Computed properties of TaMoCo3Ni3 (Pm)

The starting structure is that of TaMoCo6 (P-6m2), with half of the Co replaced by Ni in one ordered arrangement.

We optimised the atoms and lattice with plane-wave PBE in VASP, keeping the symmetry. For comparison we relaxed it with the machine-learned potential PET-OMat-S.

Computing times, on virtual CPUs of a shared server
Method | k-points | One run
PBE (VASP) | 8×9×8 | 3.3 min on 2 CPUs
r2SCAN (VASP) | 8×9×8 | 6.2 min on 8 CPUs
PET-OMat-S | n/a | under 1 s on 1 CPU
One run is the wall time to compute the 8-atom cell from scratch, at fixed geometry with those k-points, plus any analysis of its bands, orbitals and charges, which differs between methods.

The density of states is a broadened average over interpolated bands, and can be 20% or more from the value at the Fermi level itself. The properties listed below are for a state with no moment on Co or Ni.

data_TaMoCo3Ni3
_symmetry_space_group_name_H-M 'Pm'
_symmetry_Int_Tables_number 6
_cell_length_a 5.094
_cell_length_b 4.157
_cell_length_c 5.138
_cell_angle_alpha 90
_cell_angle_beta 118.99
_cell_angle_gamma 90
loop_
_atom_site_label
_atom_site_fract_x
_atom_site_fract_y
_atom_site_fract_z
Co1 0.6822 0 0.8455
Co2 0.1566 0 0.3203
Co3 0.8368 0.5 0.6708
Ni1 0.1626 0 0.8419
Ni2 0.8337 0.5 0.16
Ni3 0.327 0.5 0.1575
Mo1 0.666 0 0.3468
Ta1 0.3351 0.5 0.6572

At 0 K, PET-OMat-S finds no imaginary vibration in a supercell of 64 atoms.

Property | Method and value
Formation energy (eV/atom) | PBE gives −0.182, PET-OMat-S gives −0.176
Volume per atom (Å³) | PBE gives 11.89, PET-OMat-S gives 11.86
Bulk modulus (GPa) | PET-OMat-S gives 229
Density of states at E_F (states/eV per atom) | PBE gives 0.72

It has no band gap in PBE, and the states at the Fermi level are mainly Co d and Ni d. The force field EAM disagrees on the bulk modulus, giving 134 GPa.